TaIrGe (F-43m)

This crystal was derived from TaIrSi (F-43m) by replacing Si by Ge.

How was it computed?
VASP relaxed the cell in r2SCAN, with PBE PAW potentials (Ge_d, Ta_pv, Ir), a 500 eV cutoff, Gaussian smearing of 0.02 eV. A copy was also relaxed with PBEsol (Quantum ESPRESSO).

Computing times, on virtual CPUs of a shared Intel Xeon server
Method | k-points | One run
r2SCAN (VASP) | 9×9×9 | not given
PBEsol (Quantum ESPRESSO) | 9×9×9 | 91 s on 1 CPU
mBJ (VASP) | 9×9×9 | not given
MN12-L (VASP) | 9×9×9 | not given
RS-DDH (VASP) | 5×5×5 | not given
HSE06 (VASP) | 4×4×4 | not given
G0W0@PBEsol (VASP) | 6×6×6 | not given
evGW0@r2SCAN (VASP) | 4×4×4 | not given
RPA@r2SCAN (VASP) | n/a | not given
One run is the wall time to compute the 3-atom cell from scratch, at fixed geometry with those k-points, plus any analysis of its bands, orbitals and charges, which differs between methods. One run of RS-DDH (VASP) leaves out the run for its permittivity. Semilocal runs correct the energies, forces and stresses of HSE06 (VASP) for a coarse k-mesh, and a single run's time leaves them out. The RPA's time for a cell covers about twenty starts of its program, on the primitive cell and several k-meshes, which count as one run.

Spin-orbit coupling is left out of the gap, though the crystal holds Ir. A mobility here is the drift mobility that phonons alone allow, with no impurities, defects or alloy disorder; a Hall mobility can be 0.6 to 2 times that. It is from the Boltzmann equation at the r2SCAN geometry, with bands fitted to a separate HSE06 run and spin–orbit coupling added. The phonons and couplings are PBEsol's, as the program for them takes no meta-GGA. The phonons are adjusted to match the speeds of sound and zone-centre vibrations of r2SCAN (VASP), and PBEsol's permittivity is lowered by a rule tuned to measured ones. In tests with r2SCAN the mobility was 0.7 to 1.2 times the highest measured one for the purest crystals (Si, Ge, GaAs and InP). Across 33 crystals this ratio was typically 1.3, as it was with PBEsol, and between 0.8 and 5 in four cases out of five. A change of under about 10% can be numerical.

Where are the atoms?
The crystal is cubic (F-43m). Its primitive cell in extended XYZ format, in Å:
3
Lattice="0 2.9937 2.9937 2.9937 0 2.9937 2.9937 2.9937 0" pbc="T T T"
Ge 2.994 2.994 2.994
Ta 0 0 0
Ir 4.491 4.491 4.491

What does the calculation predict?
Property | r2SCAN | PBEsol
Band gap (eV) | 1.19 | 0.90
Formation energy (eV/atom) | −0.715 | −0.590
Volume per atom (Å³) | 17.89 | 17.63
Electron mobility at 300 K (mean over directions), in cm²/(V s) | 527 | n/a

In r2SCAN the gap is indirect; the valence edge is mainly Ir d and Ta d; the conduction edge is mainly Ta d. The self-consistent evGW0@r2SCAN in the program VASP gives a band gap of 1.31 eV. The hybrid HSE06 in the program VASP disagrees on the band gap, giving 1.65 eV.

What has been measured?
The measured lattice constant a is 5.9664 Å (Yan et al., 2015; the middle of 3 reports), while r2SCAN gives 5.987 Å. The measured volume per atom is 17.7 Å³ (Yan et al., 2015), while r2SCAN gives 17.89 Å³. The measured band gap is 1.64 eV at 300 K (Yan et al., 2015; one of 2 reports), while G0W0@PBEsol gives 1.27 eV.

What is known of its stability?
At 0 K, r2SCAN finds no imaginary vibration at the zone centre. The RPA's numerical error is about 5 meV per atom in a crystal with a clear gap and 15 in one without, or at times three times that, so it doesn't resolve smaller differences. In RPA@r2SCAN (VASP), at the r2SCAN geometry, this crystal's formation energy from the elements is −0.628 eV/atom.